Trigonal SnSb2ZrO6 from first principles

SnSb2ZrO6 was derived from CaBi2ZrO6 (R3) by replacing Ca by Sn, then replacing Bi by Sb.

Structure relaxed by r2SCAN in the program VASP. Relaxed separately: the hybrid HSE06 (VASP) and PBEsol (VASP).

Computing times, on virtual CPUs of a shared Intel Xeon server
Method | k-points | One run
r2SCAN (VASP) | 6×6×6 | not given
r2SCAN (GPAW) | 6×6×6 | 9.6 min on 8 CPUs
PBEsol (VASP) | 6×6×6 | not given
SCAN (VASP) | 6×6×6 | not given
HSE06 (VASP) | 3×3×3 | not given
HSE12 (VASP) | 3×3×3 | not given
One run is the wall time to compute the 10-atom cell from scratch, at fixed geometry with those k-points, plus any analysis of its bands, orbitals and charges, which differs between methods. Semilocal runs correct the energies, forces and stresses of HSE06 (VASP) for a coarse k-mesh, and a single run's time leaves them out.

An atom moved by 0.9 Å as the cell relaxed, so its bonds may not be those that it was built with. The cell's proportions changed by 23% as it relaxed. Spin-orbit coupling is left out of the properties listed below, though the crystal holds Sb. The HSE06 k-mesh is coarse, which can put its gap about 0.05 eV off.

Band gap (eV): r2SCAN gives 2.77, HSE06 gives 3.55, PBEsol gives 2.35
Formation energy (eV/atom): r2SCAN gives −1.968, HSE06 gives −1.845, PBEsol gives −1.864
Volume per atom (Å³): r2SCAN gives 19.56, HSE06 gives 19.87, PBEsol gives 18.84
Harmonic-mean electron mass (m_e): r2SCAN gives 1.889, HSE06 gives 1.701, PBEsol gives 2.217
Harmonic-mean hole mass (m_e): r2SCAN gives 2.37, HSE06 gives 2.48, PBEsol gives 1.89

In r2SCAN the gap is direct; the valence edge is mainly O p and Sn s; the conduction edge is mainly O p and Sb p.

At 0 K, the machine-learned potential MACE-MPA-0 finds no imaginary vibration in a supercell of 80 atoms.

data_SnSb2ZrO6
_symmetry_space_group_name_H-M 'R3m'
_symmetry_Int_Tables_number 160
_cell_length_a 6.038
_cell_length_b 6.038
_cell_length_c 18.589
_cell_angle_alpha 90
_cell_angle_beta 90
_cell_angle_gamma 120
loop_
_atom_site_label
_atom_site_fract_x
_atom_site_fract_y
_atom_site_fract_z
O1 0.16 0.32 0.1349
O2 0.0396 0.5198 0.2721
Sn1 0 0 0.9923
Zr1 0 0 0.5115
Sb1 0 0 0.191
Sb2 0 0 0.674

Zr has 6 O at 1.98 to 2.32 Å; Sn has 3 O at 2.19 Å; Sb has 3 O at 1.97 to 2.00 Å.